Relaxed structures: PtBiTe

One point defect at a time was put into PtBiTe: Te-on-Pt antisite; Bi-on-Pt antisite; Te-on-Bi antisite. The perfect cell has 24 atoms. Its lattice was held, and the atoms relaxed.

A neutral Te-on-Pt antisite in PtBiTe (P213), 24-atom cell, relaxed in r2SCAN (VASP):
{"group": "R3", "cell": {"a": 9.511, "c": 23.297}, "sites": [["Bi", "3a", 0, 0, 0.0648], ["Bi", "3a", 0, 0, 0.5661], ["Bi", "9b", 0.0615, 0.6729, 0.4836], ["Bi", "9b", 0.0876, 0.6709, 0.978], ["Pt", "3a", 0, 0, 0.247], ["Pt", "9b", 0.163, 0.3371, 0.0825], ["Pt", "9b", 0.1651, 0.3386, 0.5836], ["Te", "3a", 0, 0, 0.4363], ["Te", "3a", 0, 0, 0.7585], ["Te", "3a", 0, 0, 0.9343], ["Te", "9b", 0.0031, 0.2518, 0.187], ["Te", "9b", 0.0086, 0.2742, 0.6829]]}

A neutral Te-on-Pt antisite in PtBiTe (P213), 24-atom cell, relaxed in PBEsol (VASP):
{"group": "R3", "cell": {"a": 9.422, "c": 23.079}, "sites": [["Bi", "3a", 0, 0, 0.0657], ["Bi", "3a", 0, 0, 0.5666], ["Bi", "9b", 0.0631, 0.6756, 0.4831], ["Bi", "9b", 0.0888, 0.6744, 0.9778], ["Pt", "3a", 0, 0, 0.2464], ["Pt", "9b", 0.161, 0.3378, 0.0831], ["Pt", "9b", 0.1637, 0.3394, 0.5837], ["Te", "3a", 0, 0, 0.4352], ["Te", "3a", 0, 0, 0.7569], ["Te", "3a", 0, 0, 0.9336], ["Te", "9b", 0.0045, 0.2522, 0.1875], ["Te", "9b", 0.009, 0.2725, 0.6833]]}

A neutral Bi-on-Pt antisite in PtBiTe (P213), 24-atom cell, relaxed in r2SCAN (VASP):
{"group": "R3", "cell": {"a": 9.511, "c": 23.297}, "sites": [["Bi", "3a", 0, 0, 0.0649], ["Bi", "3a", 0, 0, 0.5658], ["Bi", "3a", 0, 0, 0.7498], ["Bi", "9b", 0.0659, 0.675, 0.4835], ["Bi", "9b", 0.0888, 0.6749, 0.9782], ["Pt", "3a", 0, 0, 0.2475], ["Pt", "9b", 0.1625, 0.3358, 0.0848], ["Pt", "9b", 0.1634, 0.3364, 0.5841], ["Te", "3a", 0, 0, 0.436], ["Te", "3a", 0, 0, 0.9341], ["Te", "9b", 0.0043, 0.2757, 0.6824], ["Te", "9b", 0.0848, 0.4173, 0.8543]]}

A neutral Bi-on-Pt antisite in PtBiTe (P213), 24-atom cell, relaxed in PBEsol (VASP):
{"group": "R3", "cell": {"a": 9.422, "c": 23.079}, "sites": [["Bi", "3a", 0, 0, 0.066], ["Bi", "3a", 0, 0, 0.5666], ["Bi", "3a", 0, 0, 0.748], ["Bi", "9b", 0.0681, 0.6765, 0.4831], ["Bi", "9b", 0.0897, 0.6777, 0.978], ["Pt", "3a", 0, 0, 0.2471], ["Pt", "9b", 0.1621, 0.3369, 0.0855], ["Pt", "9b", 0.1628, 0.3377, 0.584], ["Te", "3a", 0, 0, 0.4353], ["Te", "3a", 0, 0, 0.9336], ["Te", "9b", 0.0016, 0.2496, 0.1881], ["Te", "9b", 0.0052, 0.2769, 0.6825]]}

A neutral Te-on-Bi antisite in PtBiTe (P213), 24-atom cell, relaxed in r2SCAN (VASP):
{"group": "R3", "cell": {"a": 9.511, "c": 23.297}, "sites": [["Bi", "3a", 0, 0, 0.0641], ["Bi", "9b", 0.0872, 0.6746, 0.4781], ["Bi", "9b", 0.0879, 0.6736, 0.9784], ["Pt", "3a", 0, 0, 0.2477], ["Pt", "3a", 0, 0, 0.7483], ["Pt", "9b", 0.0025, 0.4967, 0.2505], ["Pt", "9b", 0.1645, 0.3387, 0.084], ["Te", "3a", 0, 0, 0.4377], ["Te", "3a", 0, 0, 0.5682], ["Te", "3a", 0, 0, 0.9341], ["Te", "9b", 0.0022, 0.2503, 0.1874], ["Te", "9b", 0.0023, 0.2508, 0.6882]]}

A neutral Te-on-Bi antisite in PtBiTe (P213), 24-atom cell, relaxed in PBEsol (VASP):
{"group": "R3", "cell": {"a": 9.422, "c": 23.079}, "sites": [["Bi", "3a", 0, 0, 0.0646], ["Bi", "9b", 0.0884, 0.6771, 0.4779], ["Bi", "9b", 0.0891, 0.6762, 0.9781], ["Pt", "3a", 0, 0, 0.2468], ["Pt", "3a", 0, 0, 0.7476], ["Pt", "9b", 0.0019, 0.4948, 0.2508], ["Pt", "9b", 0.1632, 0.3391, 0.0843], ["Te", "3a", 0, 0, 0.4369], ["Te", "3a", 0, 0, 0.5694], ["Te", "3a", 0, 0, 0.9333], ["Te", "9b", 0.0033, 0.251, 0.6884], ["Te", "9b", 0.0033, 0.2509, 0.1876]]}
